Relaxed structures: Pt3Al

The amount of Si in Pt3Al was varied, by putting it in place of one Pt atom in cells of 32, 16 and 8 atoms. In each cell the atoms and the lattice relaxed.

Pt3Al (Pm-3m), relaxed in OFR2 (VASP):
{"group": "Pm-3m", "cell": {"a": 3.878}, "sites": [["Al", "1a", 0, 0, 0], ["Pt", "3c", 0, 0.5, 0.5]]}

Si substituting for Pt in Pt3Al (Pm-3m), 4.17% Si, relaxed in r2SCAN (VASP):
{"group": "P4/mmm", "cell": {"a": 7.812, "c": 7.684}, "sites": [["Al", "4j", 0.2622, 0.2622, 0], ["Al", "4k", 0.2474, 0.2474, 0.5], ["Pt", "1b", 0, 0, 0.5], ["Pt", "1c", 0.5, 0.5, 0], ["Pt", "1d", 0.5, 0.5, 0.5], ["Pt", "2e", 0, 0.5, 0.5], ["Pt", "2f", 0, 0.5, 0], ["Pt", "8s", 0, 0.2444, 0.2339], ["Pt", "8t", 0.248, 0.5, 0.2529], ["Si", "1a", 0, 0, 0]]}

Si substituting for Pt in Pt3Al (Pm-3m), 4.17% Si, relaxed in PBEsol (VASP):
{"group": "P4/mmm", "cell": {"a": 7.776, "c": 7.653}, "sites": [["Al", "4j", 0.2617, 0.2617, 0], ["Al", "4k", 0.2473, 0.2473, 0.5], ["Pt", "1b", 0, 0, 0.5], ["Pt", "1c", 0.5, 0.5, 0], ["Pt", "1d", 0.5, 0.5, 0.5], ["Pt", "2e", 0, 0.5, 0.5], ["Pt", "2f", 0, 0.5, 0], ["Pt", "8s", 0, 0.2449, 0.235], ["Pt", "8t", 0.2482, 0.5, 0.2528], ["Si", "1a", 0, 0, 0]]}

Si substituting for Pt in Pt3Al (Pm-3m), 4.17% Si, relaxed in OFR2 (VASP):
{"group": "P4/mmm", "cell": {"a": 7.785, "c": 7.661}, "sites": [["Al", "4j", 0.2623, 0.2623, 0], ["Al", "4k", 0.2472, 0.2472, 0.5], ["Pt", "1b", 0, 0, 0.5], ["Pt", "1c", 0.5, 0.5, 0], ["Pt", "1d", 0.5, 0.5, 0.5], ["Pt", "2e", 0, 0.5, 0.5], ["Pt", "2f", 0, 0.5, 0], ["Pt", "8s", 0, 0.2447, 0.2345], ["Pt", "8t", 0.2481, 0.5, 0.253], ["Si", "1a", 0, 0, 0]]}

Si substituting for Pt in Pt3Al (Pm-3m), 8.33% Si, relaxed in r2SCAN (VASP):
{"group": "I4/mmm", "cell": {"a": 7.869, "c": 7.539}, "sites": [["Al", "8h", 0.2354, 0.2354, 0.5], ["Pt", "2b", 0, 0, 0.5], ["Pt", "4c", 0, 0.5, 0], ["Pt", "16n", 0, 0.2458, 0.2328], ["Si", "2a", 0, 0, 0]]}

Si substituting for Pt in Pt3Al (Pm-3m), 8.33% Si, relaxed in PBEsol (VASP):
{"group": "I4/mmm", "cell": {"a": 7.832, "c": 7.516}, "sites": [["Al", "8h", 0.2357, 0.2357, 0.5], ["Pt", "2b", 0, 0, 0.5], ["Pt", "4c", 0, 0.5, 0], ["Pt", "16n", 0, 0.2461, 0.2337], ["Si", "2a", 0, 0, 0]]}

Si substituting for Pt in Pt3Al (Pm-3m), 8.33% Si, relaxed in OFR2 (VASP):
{"group": "I4/mmm", "cell": {"a": 7.842, "c": 7.521}, "sites": [["Al", "8h", 0.2354, 0.2354, 0.5], ["Pt", "2b", 0, 0, 0.5], ["Pt", "4c", 0, 0.5, 0], ["Pt", "16n", 0, 0.246, 0.2333], ["Si", "2a", 0, 0, 0]]}

Si substituting for Pt in Pt3Al (Pm-3m), 16.7% Si, relaxed in r2SCAN (VASP):
{"group": "I4/mmm", "cell": {"a": 5.555, "c": 7.545}, "sites": [["Al", "4c", 0, 0.5, 0], ["Pt", "2b", 0, 0, 0.5], ["Pt", "8f", 0.25, 0.25, 0.25], ["Si", "2a", 0, 0, 0]]}

Si substituting for Pt in Pt3Al (Pm-3m), 16.7% Si, relaxed in PBEsol (VASP):
{"group": "I4/mmm", "cell": {"a": 5.532, "c": 7.528}, "sites": [["Al", "4c", 0, 0.5, 0], ["Pt", "2b", 0, 0, 0.5], ["Pt", "8f", 0.25, 0.25, 0.25], ["Si", "2a", 0, 0, 0]]}

Si substituting for Pt in Pt3Al (Pm-3m), 16.7% Si, relaxed in OFR2 (VASP):
{"group": "I4/mmm", "cell": {"a": 5.536, "c": 7.535}, "sites": [["Al", "4c", 0, 0.5, 0], ["Pt", "2b", 0, 0, 0.5], ["Pt", "8f", 0.25, 0.25, 0.25], ["Si", "2a", 0, 0, 0]]}
